Relaxed structures: Co2Ni

Films of Co2Ni with (0001) faces were cut to different thicknesses. Each has the bulk's composition, and bare surfaces. Indices refer to the conventional cell of the ordered crystal (P-3m1). On the cubic axes of the simpler crystal in which Co and Ni aren't told apart, (0001) is of the type {111}. The in-plane lattice was held at the bulk's, and all atoms relaxed.

The (0001) surface of Co2Ni (P-3m1), 6.0 Å film, spin-polarized, relaxed in PBEsol (VASP):
3
Lattice="2.4441 0 0 -1.222 2.1166 0 0 0 17.0404" pbc="T T F"
Co 1.222 0.706 6.538
Ni 0 0 8.52
Co 0 1.411 10.502

The (0001) surface of Co2Ni (P-3m1), 12.0 Å film, spin-polarized, relaxed in PBEsol (VASP):
6
Lattice="2.4441 0 0 -1.222 2.1166 0 0 0 23.0407" pbc="T T F"
Co 1.222 0.706 6.529
Ni 0 0 8.506
Co 0 1.411 10.539
Co 1.222 0.706 12.502
Ni 0 0 14.535
Co 0 1.411 16.512

The (0001) surface of Co2Ni (P-3m1), 18.0 Å film, spin-polarized, relaxed in PBEsol (VASP):
9
Lattice="2.4441 0 0 -1.222 2.1166 0 0 0 29.0409" pbc="T T F"
Co 1.222 0.706 6.527
Ni 0 0 8.502
Co 0 1.411 10.535
Co 1.222 0.706 12.497
Ni 0 0 14.52
Co 0 1.411 16.544
Co 1.222 0.706 18.506
Ni 0 0 20.539
Co 0 1.411 22.514
